Relaxed structures: Mg3ZnIn2

In Mg3ZnIn2, every Mg atom was replaced by Al, Ag or Cd. Each began in the structure of Mg3ZnIn2, and the atoms and the lattice relaxed within its symmetry.

Mg3ZnIn2 (P4/mmm), relaxed in r2SCAN+SOC (our DFT code):
{"group": "P4/mmm", "cell": {"a": 3.15, "c": 12.684}, "sites": [["In", "2h", 0.5, 0.5, 0.1776], ["Mg", "1a", 0, 0, 0], ["Mg", "2g", 0, 0, 0.3597], ["Zn", "1d", 0.5, 0.5, 0.5]]}

Mg3ZnIn2 (P4/mmm), relaxed in rMS-RPBEl (VASP):
{"group": "P4/mmm", "cell": {"a": 3.221, "c": 12.541}, "sites": [["In", "2h", 0.5, 0.5, 0.1781], ["Mg", "1a", 0, 0, 0], ["Mg", "2g", 0, 0, 0.3596], ["Zn", "1d", 0.5, 0.5, 0.5]]}

Mg3ZnIn2 (P4/mmm), relaxed in HSE06 (our DFT code):
{"group": "P4/mmm", "cell": {"a": 3.196, "c": 12.64}, "sites": [["In", "2h", 0.5, 0.5, 0.1766], ["Mg", "1a", 0, 0, 0], ["Mg", "2g", 0, 0, 0.3559], ["Zn", "1d", 0.5, 0.5, 0.5]]}

Mg3ZnIn2 (P4/mmm), relaxed in LDA (CP2K):
{"group": "P4/mmm", "cell": {"a": 3.13, "c": 12.623}, "sites": [["In", "2h", 0.5, 0.5, 0.1777], ["Mg", "1a", 0, 0, 0], ["Mg", "2g", 0, 0, 0.3592], ["Zn", "1d", 0.5, 0.5, 0.5]]}

Al3ZnIn2 (P4/mmm), relaxed in PBEsol (our DFT code):
{"group": "P4/mmm", "cell": {"a": 3.045, "c": 12.396}, "sites": [["Al", "1a", 0, 0, 0], ["Al", "2g", 0, 0, 0.3628], ["In", "2h", 0.5, 0.5, 0.1803], ["Zn", "1d", 0.5, 0.5, 0.5]]}

Al3ZnIn2 (P4/mmm), relaxed in r2SCAN+SOC (our DFT code):
{"group": "P4/mmm", "cell": {"a": 3.021, "c": 12.601}, "sites": [["Al", "1a", 0, 0, 0], ["Al", "2g", 0, 0, 0.3632], ["In", "2h", 0.5, 0.5, 0.1807], ["Zn", "1d", 0.5, 0.5, 0.5]]}

Al3ZnIn2 (P4/mmm), relaxed in rMS-RPBEl (VASP):
{"group": "P4/mmm", "cell": {"a": 3.071, "c": 12.405}, "sites": [["Al", "1a", 0, 0, 0], ["Al", "2g", 0, 0, 0.3623], ["In", "2h", 0.5, 0.5, 0.1799], ["Zn", "1d", 0.5, 0.5, 0.5]]}

Al3ZnIn2 (P4/mmm), relaxed in HSE06 (our DFT code):
{"group": "P4/mmm", "cell": {"a": 3.029, "c": 12.889}, "sites": [["Al", "1a", 0, 0, 0], ["Al", "2g", 0, 0, 0.3576], ["In", "2h", 0.5, 0.5, 0.1773], ["Zn", "1d", 0.5, 0.5, 0.5]]}

Al3ZnIn2 (P4/mmm), relaxed in LDA (CP2K):
{"group": "P4/mmm", "cell": {"a": 3.003, "c": 12.393}, "sites": [["Al", "1a", 0, 0, 0], ["Al", "2g", 0, 0, 0.364], ["In", "2h", 0.5, 0.5, 0.1809], ["Zn", "1d", 0.5, 0.5, 0.5]]}

Ag3ZnIn2 (P4/mmm), unstable to distortion according to a learned potential, relaxed in PBEsol (our DFT code):
{"group": "P4/mmm", "cell": {"a": 3.149, "c": 11.035}, "sites": [["Ag", "1a", 0, 0, 0], ["Ag", "2g", 0, 0, 0.3632], ["In", "2h", 0.5, 0.5, 0.1809], ["Zn", "1d", 0.5, 0.5, 0.5]]}

Ag3ZnIn2 (P4/mmm), unstable to distortion according to a learned potential, relaxed in r2SCAN+SOC (our DFT code):
{"group": "P4/mmm", "cell": {"a": 3.17, "c": 11.198}, "sites": [["Ag", "1a", 0, 0, 0], ["Ag", "2g", 0, 0, 0.3642], ["In", "2h", 0.5, 0.5, 0.1816], ["Zn", "1d", 0.5, 0.5, 0.5]]}

Ag3ZnIn2 (P4/mmm), unstable to distortion according to a learned potential, relaxed in rMS-RPBEl (VASP):
{"group": "P4/mmm", "cell": {"a": 3.179, "c": 11.17}, "sites": [["Ag", "1a", 0, 0, 0], ["Ag", "2g", 0, 0, 0.3632], ["In", "2h", 0.5, 0.5, 0.1812], ["Zn", "1d", 0.5, 0.5, 0.5]]}

Ag3ZnIn2 (P4/mmm), unstable to distortion according to a learned potential, relaxed in HSE06 (our DFT code):
{"group": "P4/mmm", "cell": {"a": 3.2, "c": 11.266}, "sites": [["Ag", "1a", 0, 0, 0], ["Ag", "2g", 0, 0, 0.3629], ["In", "2h", 0.5, 0.5, 0.1817], ["Zn", "1d", 0.5, 0.5, 0.5]]}

Ag3ZnIn2 (P4/mmm), unstable to distortion according to a learned potential, relaxed in LDA (CP2K):
{"group": "P4/mmm", "cell": {"a": 3.122, "c": 10.933}, "sites": [["Ag", "1a", 0, 0, 0], ["Ag", "2g", 0, 0, 0.3633], ["In", "2h", 0.5, 0.5, 0.1808], ["Zn", "1d", 0.5, 0.5, 0.5]]}

Cd3ZnIn2 (P4/mmm), unstable to distortion according to a learned potential, relaxed in PBEsol (our DFT code):
{"group": "P4/mmm", "cell": {"a": 3.13, "c": 13.07}, "sites": [["Cd", "1a", 0, 0, 0], ["Cd", "2g", 0, 0, 0.3598], ["In", "2h", 0.5, 0.5, 0.1794], ["Zn", "1d", 0.5, 0.5, 0.5]]}

Cd3ZnIn2 (P4/mmm), unstable to distortion according to a learned potential, relaxed in r2SCAN+SOC (our DFT code):
{"group": "P4/mmm", "cell": {"a": 3.145, "c": 13.257}, "sites": [["Cd", "1a", 0, 0, 0], ["Cd", "2g", 0, 0, 0.3604], ["In", "2h", 0.5, 0.5, 0.1793], ["Zn", "1d", 0.5, 0.5, 0.5]]}

Cd3ZnIn2 (P4/mmm), unstable to distortion according to a learned potential, relaxed in rMS-RPBEl (VASP):
{"group": "P4/mmm", "cell": {"a": 3.161, "c": 13.246}, "sites": [["Cd", "1a", 0, 0, 0], ["Cd", "2g", 0, 0, 0.3594], ["In", "2h", 0.5, 0.5, 0.1791], ["Zn", "1d", 0.5, 0.5, 0.5]]}

Cd3ZnIn2 (P4/mmm), unstable to distortion according to a learned potential, relaxed in HSE06 (our DFT code):
{"group": "P4/mmm", "cell": {"a": 3.188, "c": 13.329}, "sites": [["Cd", "1a", 0, 0, 0], ["Cd", "2g", 0, 0, 0.3569], ["In", "2h", 0.5, 0.5, 0.1783], ["Zn", "1d", 0.5, 0.5, 0.5]]}

Cd3ZnIn2 (P4/mmm), unstable to distortion according to a learned potential, relaxed in LDA (CP2K):
{"group": "P4/mmm", "cell": {"a": 3.097, "c": 12.983}, "sites": [["Cd", "1a", 0, 0, 0], ["Cd", "2g", 0, 0, 0.3604], ["In", "2h", 0.5, 0.5, 0.1797], ["Zn", "1d", 0.5, 0.5, 0.5]]}

Ag3ZnIn2 (P4/mmm), held on the lattice of Mg3ZnIn2, relaxed in r2SCAN (our DFT code):
{"group": "P4/mmm", "cell": {"a": 3.15, "c": 12.692}, "sites": [["Ag", "1a", 0, 0, 0], ["Ag", "2g", 0, 0, 0.3674], ["In", "2h", 0.5, 0.5, 0.1796], ["Zn", "1d", 0.5, 0.5, 0.5]]}

Ag3ZnIn2 (P4/mmm), held on the lattice of Mg3ZnIn2, relaxed in PBEsol (our DFT code):
{"group": "P4/mmm", "cell": {"a": 3.14, "c": 12.653}, "sites": [["Ag", "1a", 0, 0, 0], ["Ag", "2g", 0, 0, 0.3675], ["In", "2h", 0.5, 0.5, 0.1791], ["Zn", "1d", 0.5, 0.5, 0.5]]}

Ag3ZnIn2 (P4/mmm), held on the lattice of Mg3ZnIn2, relaxed in r2SCAN+SOC (our DFT code):
{"group": "P4/mmm", "cell": {"a": 3.15, "c": 12.685}, "sites": [["Ag", "1a", 0, 0, 0], ["Ag", "2g", 0, 0, 0.3674], ["In", "2h", 0.5, 0.5, 0.1796], ["Zn", "1d", 0.5, 0.5, 0.5]]}

Ag3ZnIn2 (P4/mmm), held on the lattice of Mg3ZnIn2, relaxed in rMS-RPBEl (VASP):
{"group": "P4/mmm", "cell": {"a": 3.222, "c": 12.543}, "sites": [["Ag", "1a", 0, 0, 0], ["Ag", "2g", 0, 0, 0.3708], ["In", "2h", 0.5, 0.5, 0.1808], ["Zn", "1d", 0.5, 0.5, 0.5]]}

Ag3ZnIn2 (P4/mmm), held on the lattice of Mg3ZnIn2, relaxed in HSE06 (our DFT code):
{"group": "P4/mmm", "cell": {"a": 3.196, "c": 12.638}, "sites": [["Ag", "1a", 0, 0, 0], ["Ag", "2g", 0, 0, 0.3658], ["In", "2h", 0.5, 0.5, 0.1827], ["Zn", "1d", 0.5, 0.5, 0.5]]}

Ag3ZnIn2 (P4/mmm), held on the lattice of Mg3ZnIn2, relaxed in LDA (CP2K):
{"group": "P4/mmm", "cell": {"a": 3.131, "c": 12.624}, "sites": [["Ag", "1a", 0, 0, 0], ["Ag", "2g", 0, 0, 0.3702], ["In", "2h", 0.5, 0.5, 0.1786], ["Zn", "1d", 0.5, 0.5, 0.5]]}
